Crystal record: ScLiIn2 (P4/mmm)

This crystal was built from ScZnIn2 (P4/mmm) by replacing Zn by Li.

r2SCAN: meta-GGA DFT (VASP), gave the structure
PBEsol: plane-wave DFT (GPAW), relaxed for itself
MACE-MPA-0: machine-learned potential, relaxed for itself
optPBE-vdW: plane-wave DFT (VASP), relaxed for itself

Computing times, on virtual CPUs of a shared AMD EPYC server
Method | k-points | One run
r2SCAN (VASP) | 9×9×9 | not given
PBEsol (GPAW) | 9×9×9 | 1.7 min on 2 CPUs
optPBE-vdW (VASP) | 9×9×9 | not given
MACE-MPA-0 | n/a | under 1 s on 1 CPU
One run is the wall time to compute the 4-atom cell from scratch, at fixed geometry with those k-points, plus any analysis of its bands, orbitals and charges, which differs between methods.

The cell's proportions changed by 26% as it relaxed. The Fermi velocity is from interpolated bands, which at times puts it 10 to 20% too low. optPBE-vdW is a nonlocal van der Waals functional whose exchange was fitted to molecular dimers. The density of states is a broadened average over interpolated bands, and can be 20% or more from the value at the Fermi level itself.

The crystal is tetragonal (P4/mmm). Its primitive cell in POSCAR format:
ScLiIn2
1.0
4.7574 0 0
0 4.7574 0
0 0 3.7266
Sc Li In
1 1 2
Direct
0 0 0
0.5 0.5 0
0 0.5 0.5
0.5 0 0.5

Formation energy (eV/atom): r2SCAN gives −0.489, PBEsol gives −0.446, MACE-MPA-0 gives −0.392
Volume per atom (Å³): r2SCAN gives 21.09, PBEsol gives 20.35, MACE-MPA-0 gives 21.71, optPBE-vdW gives 21.61
Bulk modulus (GPa): MACE-MPA-0 gives 47
Density of states at E_F (states/eV per atom): r2SCAN gives 0.37, PBEsol gives 0.40, optPBE-vdW gives 0.44
Mean Fermi velocity (10⁵ m/s): r2SCAN gives 6.7, PBEsol gives 6.2, optPBE-vdW gives 5.9

It has no band gap in r2SCAN, and the states at the Fermi level are mainly Sc d and In p.

At 0 K, MACE-MPA-0 finds it unstable, with imaginary vibration in a supercell of 64 atoms (down to 46i cm⁻¹).